Computed properties of ZrWGe (I4/mmm)

This crystal was modelled from ZrVGe (I4/mmm) by replacing V by W.

Method
We optimised the atoms and lattice with plane-wave r2SCAN in VASP, keeping the symmetry. For comparison we relaxed it with PBEsol (GPAW) and the machine-learned potential MACE-MPA-0.

Computing times, on virtual CPUs of a shared AMD EPYC server
Method | k-points | One run
r2SCAN (VASP) | 10×10×10 | not given
r2SCAN (GPAW) | 10×10×10 | 9.5 min on 8 CPUs
PBEsol (GPAW) | 10×10×10 | 2.8 min on 8 CPUs
MACE-MPA-0 | n/a | under 1 s on 1 CPU
One run is the wall time to compute the 6-atom cell from scratch, at fixed geometry with those k-points, plus any analysis of its bands, orbitals and charges, which differs between methods.

A machine-learned potential finds that this structure, once disturbed, distorts and gains at least 13 meV per atom. The density of states is a broadened average over interpolated bands, and can be 20% or more from the value at the Fermi level itself.

Properties
Property | Method and value
Formation energy (eV/atom) | r2SCAN gives −0.519, PBEsol gives −0.532, MACE-MPA-0 gives −0.459
Volume per atom (Å³) | r2SCAN gives 17.83, PBEsol gives 17.44, MACE-MPA-0 gives 17.88
Bulk modulus (GPa) | MACE-MPA-0 gives 178
Density of states at E_F (states/eV per atom) | r2SCAN gives 0.43, PBEsol gives 0.47

It has no band gap in r2SCAN, and the states at the Fermi level are mainly W d and Zr d.

Stability
At 0 K, MACE-MPA-0 finds it unstable, with imaginary vibration in a supercell of 24 atoms (down to 91i cm⁻¹).

Structure
data_ZrWGe
_symmetry_space_group_name_H-M 'I4/mmm'
_symmetry_Int_Tables_number 139
_cell_length_a 3.864
_cell_length_b 3.864
_cell_length_c 14.333
_cell_angle_alpha 90
_cell_angle_beta 90
_cell_angle_gamma 90
loop_
_atom_site_label
_atom_site_fract_x
_atom_site_fract_y
_atom_site_fract_z
W1 0 0.5 0
Ge1 0 0 0.3663
Zr1 0 0 0.1691